Computed properties of TlPbBr3 (I4/mcm)

This crystal was built from CsPbBr3 (Pnma) by replacing Cs by Tl, then relaxing it anew from a structure of space group I4/mcm.

How was it computed?
VASP relaxed the cell in r2SCAN, with PBE PAW potentials (Br, Tl_d, Pb_d), a 450 eV cutoff, Gaussian smearing of 0.02 eV. A copy was also relaxed with the hybrid HSE06 (VASP) and PBEsol (GPAW).

Computing times, on virtual CPUs of a shared Intel Xeon server
Method | k-points | One run
r2SCAN (VASP) | 5×5×5 | not given
r2SCAN (GPAW) | 5×5×5 | 15 min on 8 CPUs
PBEsol (GPAW) | 5×5×5 | 5.6 min on 2 CPUs
LAK (VASP) | 5×5×5 | not given
TASK (GPAW) | 5×5×5 | 9.8 min on 8 CPUs
HSE06 (VASP) | 3×3×3 | not given
N12-SX (VASP) | 3×3×3 | not given
One run is the wall time to compute the 10-atom cell from scratch, at fixed geometry with those k-points, plus any analysis of its bands, orbitals and charges, which differs between methods. Semilocal runs correct the energies, forces and stresses of HSE06 (VASP) and N12-SX (VASP) for a coarse k-mesh, and a single run's time leaves them out.

A machine-learned potential finds that this structure, once disturbed, distorts and gains at least 24 meV per atom. Spin-orbit coupling is left out of the properties listed below, though the crystal holds Pb and Tl. The formation energy's elemental references include the Br2 molecule. The HSE06 k-mesh is coarse, which can put its gap about 0.05 eV off.

Where are the atoms?
The crystal is tetragonal, I4/mcm (No. 140), with a = 8.020 Å, c = 11.841 Å. Its sites are Br 4a (0, 0, 1/4), 8h (0.335, 0.165, 0); Tl 4b (0, 1/2, 1/4); Pb 4c (0, 0, 0). Tl has 8 Br at 3.50 to 4.01 Å; Pb has 6 Br at 2.96 to 3.00 Å.

What is known of its stability?
At 0 K, the machine-learned potential PET-OMAD-S finds it unstable, with imaginary vibration at the zone centre (down to 40i cm⁻¹). In r2SCAN another structure, of space group Pnma, lies 51 meV/atom lower.

What does the calculation predict?
Property | r2SCAN | HSE06 | PBEsol
Band gap (eV) | 2.35 | 2.68 | 1.72
Formation energy (eV/atom) | −1.110 | −1.005 | −0.931
Volume per atom (Å³) | 38.08 | 38.82 | 36.50
Harmonic-mean electron mass (m_e) | 0.246 | n/a | 0.209
Harmonic-mean hole mass (m_e) | 0.27 | n/a | 0.23

In r2SCAN the gap is direct; the valence edge is mainly Br p and Pb s; the conduction edge is mainly Pb p.